Relaxed structures: Ti4CdAlC2

One point defect at a time was put into Ti4CdAlC2: Al vacancy; Cd vacancy; Al-on-Cd antisite. The perfect cell has 32 atoms. Its lattice was held, and the atoms relaxed.

A neutral Al vacancy in Ti4CdAlC2 (P-6m2), 32-atom cell, relaxed in PBEsol (VASP):
{"group": "P-6m2", "cell": {"a": 6.1, "c": 13.999}, "sites": [["Al", "3j", 0.0027, 0.5013, 0], ["C", "2i", "2/3", "1/3", 0.243], ["C", "6n", 0.1664, 0.3329, 0.2415], ["Cd", "1d", "1/3", "2/3", 0.5], ["Cd", "3k", 0.3332, 0.1666, 0.5], ["Ti", "2g", 0, 0, 0.3214], ["Ti", "2h", "1/3", "2/3", 0.1605], ["Ti", "6n", 0.0019, 0.501, 0.3223], ["Ti", "6n", 0.3384, 0.1692, 0.1613]]}

A neutral Cd vacancy in Ti4CdAlC2 (P-6m2), 32-atom cell, relaxed in PBEsol (VASP):
{"group": "P-6m2", "cell": {"a": 6.1, "c": 13.999}, "sites": [["Al", "1e", "2/3", "1/3", 0], ["Al", "3j", 0.1664, 0.3328, 0], ["C", "2h", "1/3", "2/3", 0.2435], ["C", "6n", 0.3326, 0.1663, 0.2451], ["Cd", "3k", 0.5015, 0.0031, 0.5], ["Ti", "2g", 0, 0, 0.1634], ["Ti", "2i", "2/3", "1/3", 0.3247], ["Ti", "6n", 0.1693, 0.3386, 0.3241], ["Ti", "6n", 0.5006, 0.0013, 0.1625]]}

A neutral Al-on-Cd antisite in Ti4CdAlC2 (P-6m2), 32-atom cell, relaxed in PBEsol (VASP):
{"group": "P-6m2", "cell": {"a": 6.1, "c": 13.999}, "sites": [["Al", "1b", 0, 0, 0.5], ["Al", "1e", "2/3", "1/3", 0], ["Al", "3j", 0.1669, 0.3339, 0], ["C", "2h", "1/3", "2/3", 0.2461], ["C", "6n", 0.3332, 0.1666, 0.2451], ["Cd", "3k", 0.0004, 0.5002, 0.5], ["Ti", "2g", 0, 0, 0.1633], ["Ti", "2i", "2/3", "1/3", 0.3247], ["Ti", "6n", 0.0009, 0.5004, 0.1636], ["Ti", "6n", 0.1658, 0.3316, 0.3257]]}
